Hexagonal HfNiGe from first principles

HfNiGe was modelled from ZrNiGe (P63mc) by replacing Zr by Hf.

Method
We optimised the atoms and lattice with plane-wave r2SCAN in our DFT code, keeping the symmetry. For comparison we relaxed it with PBEsol (our DFT code).

Computing times, on virtual CPUs of a shared AMD EPYC server
Method | k-points | One run
r2SCAN (our DFT code) | 11×11×6 | 48 s on 1 CPU
PBEsol (our DFT code) | 11×11×6 | 41 s on 1 CPU
MS-B86bl (VASP) | 11×11×6 | not given
r2SCAN+rVV10 (our DFT code) | 11×11×6 | 41 s on 1 CPU
HSE06 (our DFT code) | 9×9×5 | 67 s on 6 CPUs
PBEsol+DMFT (w2dynamics) | 14×14×8 | not given
One run is the wall time to compute the 6-atom cell from scratch, at fixed geometry with those k-points, plus any analysis of its bands, orbitals and charges, which differs between methods. DMFT's k-points and times are for primitive cells, which can have fewer atoms, and one run covers its bands and all the iterations of its loop.

The properties listed below are for a state with no moment on Ni. The plasma energy is the unscreened one, from the bands' slopes on the Fermi surface, which was sampled on a fine grid of its own, and not on the k-mesh. It is not the plasmon's energy, which is shifted by transitions between bands. Among metals that have been measured, Drude fits to optical data mostly come within 10% of such values for simple and noble metals. They are up to about 40% lower for transition metals and their compounds, and lower still for strongly correlated ones. The mean over directions is a root mean square, and can be far from the value in any one direction: here the values in the basal plane and along c differ by a factor of up to 1.6. Spin-orbit coupling can matter with Hf: in tests on metals with 5d elements, it lowered the plasma energy by 5% typically and 17% at most. The product ρλ of resistivity and mean free path follows from the Fermi surface alone, which was sampled on a fine grid of its own, and not on the k-mesh. It assumes one mean free path λ for all electrons, and gives neither ρ nor λ by itself. The smaller it is, the less resistivity a thin film's or wire's surfaces add. As a guide to real films it is rough: among metals that have been measured, fits to resistivity against thickness match it for some, and are larger for most, at times tenfold. The mean over directions is a harmonic one. Spin-orbit coupling can matter with Hf: in tests on W and Pt, it raised ρλ by 10 to 25%.

Properties
Property | Method and value
Formation energy (eV/atom) | r2SCAN gives −0.766, PBEsol gives −0.792
Volume per atom (Å³) | r2SCAN gives 15.50, PBEsol gives 15.22
Drude plasma energy (mean over directions), in eV | r2SCAN gives 1.73, PBEsol gives 2.01
Resistivity times mean free path, ρλ (mean over directions), in 10⁻¹⁶ Ω m² | r2SCAN gives 60.2, PBEsol gives 41.7

It has no band gap in r2SCAN, and the states at the Fermi level are mainly Hf d and Ni d. It has none in HSE06 either. Dynamical mean-field theory (PBEsol+DMFT in w2dynamics; U = 8.5 eV and J = 0.93 eV on Ni d) describes the paramagnet at 600 K. Such results depend on U and J. The paramagnet is a Fermi liquid. It has a mass enhancement of 1.1 and no large unscreened d moment.

Stability
At 0 K, r2SCAN finds no imaginary vibration in a supercell of 192 atoms.

Structure
{"space_group": "P63mc (No. 186)", "abc_angstrom": [4.071, 4.071, 6.481], "angles": [90, 90, 120], "sites": [["Ni", "2b", 0.3333, 0.6667, 0.1673], ["Ge", "2b", 0.6667, 0.3333, 0.2687], ["Hf", "2a", 0, 0, 0.0016]]}